Computed properties of Zn2Sc3AlO8 (R-3m)

Zn2Sc3AlO8 was built from Zn2Ga3AlO8 (R-3m; itself made from ZnGa2O4 by substitution) by replacing Ga by Sc.

Structure relaxed by PBEsol in the program Quantum ESPRESSO. Also run on that structure: mBJ (VASP). Relaxed separately: the machine-learned potential SevenNet-0.

Computing times, on virtual CPUs of a shared server
Method | k-points | One run
PBEsol (Quantum ESPRESSO) | 5×5×5 | 2.8 min on 4 CPUs
mBJ (VASP) | 5×5×5 | not given
SevenNet-0 | n/a | under 1 s on 1 CPU
One run is the wall time to compute the 14-atom cell from scratch, at fixed geometry with those k-points, plus any analysis of its bands, orbitals and charges, which differs between methods.

Property | Method and value
Band gap (eV) | PBEsol gives 3.27, mBJ gives 5.23
Formation energy (eV/atom) | PBEsol gives −2.889, SevenNet-0 gives −2.838
Volume per atom (Å³) | PBEsol gives 11.17, SevenNet-0 gives 11.62
Bulk modulus (GPa) | SevenNet-0 gives 151
Harmonic-mean electron mass (m_e) | PBEsol gives 0.382
Harmonic-mean hole mass (m_e) | PBEsol gives 0.93

In PBEsol the gap is direct; the valence edge is mainly O p; the conduction edge is mainly Zn s and O s.

At 0 K, SevenNet-0 finds no imaginary vibration at the zone centre.

{"space_group": "R-3m (No. 166, hexagonal axes)", "abc_angstrom": [6.092, 6.092, 14.603], "angles": [90, 90, 120], "sites": [["O", "18h", 0.1841, 0.3681, 0.0863], ["O", "6c", 0, 0, 0.2593], ["Al", "3b", 0, 0, 0.5], ["Zn", "6c", 0, 0, 0.1254], ["Sc", "9e", 0, 0.5, 0]]}

Sc has 6 O at 2.06 to 2.10 Å; Al has 6 O at 1.96 Å; Zn has 4 O at 1.96 to 2.02 Å.